Relaxed structures: CdMnSe2

One point defect at a time was put into CdMnSe2: Cd-on-Mn antisite; Mn-on-Cd antisite. The perfect cell has 32 atoms. Its lattice was held, and the atoms relaxed.

CdMnSe2 (C2/m), spin-polarized, relaxed in PBEsol (VASP):
{"group": "C2/m", "cell": {"a": 6.768, "b": 3.87, "c": 6.344, "beta": 90.08}, "sites": [["Cd", "2c", 0, 0, 0.5], ["Mn", "2a", 0, 0, 0], ["Se", "4i", 0.1673, 0.5, 0.2291]]}

A neutral Cd-on-Mn antisite in CdMnSe2 (C2/m), 32-atom cell, spin-polarized, relaxed in PBEsol (VASP):
{"group": "C2/m", "cell": {"a": 13.536, "b": 7.741, "c": 14.373, "beta": 118.02}, "sites": [["Cd", "2a", 0, 0, 0], ["Cd", "4i", 0.1251, 0, 0.2507], ["Cd", "4i", 0.1274, 0.5, 0.2527], ["Cd", "8j", 0.1243, 0.247, 0.7472], ["Mn", "2b", 0, 0.5, 0], ["Mn", "4e", 0.25, 0.25, 0], ["Mn", "4h", 0, 0.2516, 0.5], ["Mn", "4i", 0.2489, 0.5, 0.4993], ["Se", "4i", 0.0269, 0.5, 0.3874], ["Se", "4i", 0.0273, 0, 0.3869], ["Se", "4i", 0.2229, 0.5, 0.1149], ["Se", "4i", 0.2314, 0, 0.12], ["Se", "8j", 0.0263, 0.2574, 0.8802], ["Se", "8j", 0.2234, 0.2501, 0.6137]]}

A neutral Mn-on-Cd antisite in CdMnSe2 (C2/m), 32-atom cell, spin-polarized, relaxed in PBEsol (VASP) (doubtful: the result may have an error that comes from the set-up or the analysis):
32
Lattice="7.7407 0 0 3.8704 -6.7681 -0.0046 -3.8704 -0.0086 -12.6884" pbc="T T T"
Mn 0 -0.062 -12.679
Mn -1.918 -3.367 -12.622
Mn 1.918 -3.367 -12.622
Se 3.87 -4.54 -11.255
Se 0 -4.613 -11.166
Se -2.005 -1.104 -11.172
Se 2.005 -1.104 -11.172
Mn 7.741 -6.712 -9.46
Cd 1.938 -3.386 -9.52
Cd 5.803 -3.386 -9.52
Cd 0 -0.016 -9.536
Se 1.885 -5.68 -7.87
Se 5.856 -5.68 -7.87
Se 3.87 -2.199 -7.862
Se 0 -2.25 -7.794
Mn 3.87 -6.749 -6.384
Mn 1.94 -3.371 -6.353
Mn 5.801 -3.371 -6.353
Mn 3.87 -0.018 -6.395
Se 3.87 -4.519 -4.934
Se 7.741 -4.531 -4.922
Se 1.941 -1.129 -4.894
Se 5.8 -1.129 -4.894
Cd 1.923 -3.394 -3.174
Cd 5.817 -3.394 -3.174
Cd 0 -0.002 -3.173
Cd 3.87 -0.003 -3.17
Se 5.809 -5.632 -1.453
Se 9.673 -5.632 -1.453
Se 3.87 -2.281 -1.426
Se 7.741 -2.265 -1.45
Mn 0 -0.011 -0.041
